Computed properties of WRe2P3 (P-62m)

WRe2P3 was derived from WMo2P3 (P-62m; itself made from MoP by substitution) by replacing Mo by Re.

How was it computed?
The geometry is from PBE (Quantum ESPRESSO, 50 Ry cutoff) under symmetry constraints. Values from the machine-learned potential MACE-MPA-0, LAK (VASP) and AM05 (VASP) follow a separate relaxation.

Computing times, on virtual CPUs of a shared server
Method | k-points | One run
PBE (Quantum ESPRESSO) | 8×8×12 | 2.7 min on 2 CPUs
AM05 (VASP) | 8×8×12 | not given
LAK (VASP) | 8×8×12 | not given
MACE-MPA-0 | n/a | under 1 s on 1 CPU
One run is the wall time to compute the 6-atom cell from scratch, at fixed geometry with those k-points, plus any analysis of its bands, orbitals and charges, which differs between methods.

The density of states is a broadened average over interpolated bands, and can be 20% or more from the value at the Fermi level itself. The formation energy's elemental references include orthorhombic P.

What does the calculation predict?
Property | Method and value
Formation energy (eV/atom) | PBE gives −0.215, MACE-MPA-0 gives −0.233, LAK gives −0.170, AM05 gives −0.285
Volume per atom (Å³) | PBE gives 14.41, MACE-MPA-0 gives 13.77, LAK gives 14.43, AM05 gives 13.99
Bulk modulus (GPa) | MACE-MPA-0 gives 385
Density of states at E_F (states/eV per atom) | PBE gives 0.43, LAK gives 0.38, AM05 gives 0.41

It has no band gap in PBE, and the states at the Fermi level are mainly Re d and W d.

What is known of its stability?
At 0 K, MACE-MPA-0 finds it unstable, with imaginary vibration in a supercell of 48 atoms (down to 31i cm⁻¹).

Where are the atoms?
The crystal is hexagonal (P-62m). Its primitive cell in POSCAR format:
WRe2P3
1.0
2.8366 -4.9132 0
2.8366 4.9132 0
0 0 3.1025
P Re W
3 2 1
Direct
0.3352 0 0.5
0 0.3352 0.5
0.6648 0.6648 0.5
0.3333 0.6667 0
0.6667 0.3333 0
0 0 0